Tetragonal Ba2Ag2NiO2Se2 from first principles

The starting structure is a calculated one from the Open Quantum Materials Database.

We optimised the atoms and lattice with plane-wave PBEsol in VASP, keeping the symmetry. We then ran the hybrid HSE06 (VASP) and MS-B86bl (VASP) on the result. For comparison we relaxed it with r2SCAN (VASP).

Computing times, on virtual CPUs of a shared Intel Xeon server
Method | k-points | One run
PBEsol (VASP) | 7×7×7 | 2.1 min on 8 CPUs
MS-B86bl (VASP) | 7×7×7 | 6.3 min on 8 CPUs
r2SCAN (VASP) | 7×7×7 | 4.2 min on 16 CPUs
HSE06 (VASP) | 4×4×4 | 42 min on 16 CPUs
One run is the wall time to compute the 9-atom cell from scratch, at fixed geometry with those k-points, plus any analysis of its bands, orbitals and charges, which differs between methods.

MS-B86bl is a meta-GGA “made simple”, meant for molecules on metals. The density of states is a broadened average over interpolated bands, and can be 20% or more from the value at the Fermi level itself. The spins were started parallel.

The crystal is tetragonal (I4/mmm). Its primitive cell in fractional coordinates:
a, b, c = 4.053, 4.053, 10.82 Å; α, β, γ = 100.8°, 79.2°, 90°
O 0.5 0 0
O 0 0.5 0
Ni 0 0 0
Se 0.1639 0.8361 0.6722
Se 0.8361 0.1639 0.3278
Ag 0.75 0.75 0.5
Ag 0.25 0.25 0.5
Ba 0.4141 0.5859 0.1718
Ba 0.5859 0.4141 0.8282

Formation energy (eV/atom): PBEsol gives −1.292, r2SCAN gives −1.458
Spin moment per atom (μB): PBEsol gives 0.13, HSE06 gives 0.01, MS-B86bl gives 0.13, r2SCAN gives 0.14
Volume per atom (Å³): PBEsol gives 19.05, r2SCAN gives 19.90
Density of states within 0.4 eV of E_F (states/eV per atom): PBEsol gives 0.53, MS-B86bl gives 0.40, r2SCAN gives 0.42

It has no band gap in PBEsol.

The measured lattice constant a is 4.2095 Å at 5 K (quoted by Jin et al., 2020), while PBEsol gives 4.053 Å. The measured lattice constant c is 19.8883 Å at 5 K (quoted by Jin et al., 2020), while PBEsol gives 20.868 Å. The measured volume per atom is 19.58 Å³ at 5 K (quoted by Jin et al., 2020), while PBEsol gives 19.05 Å³.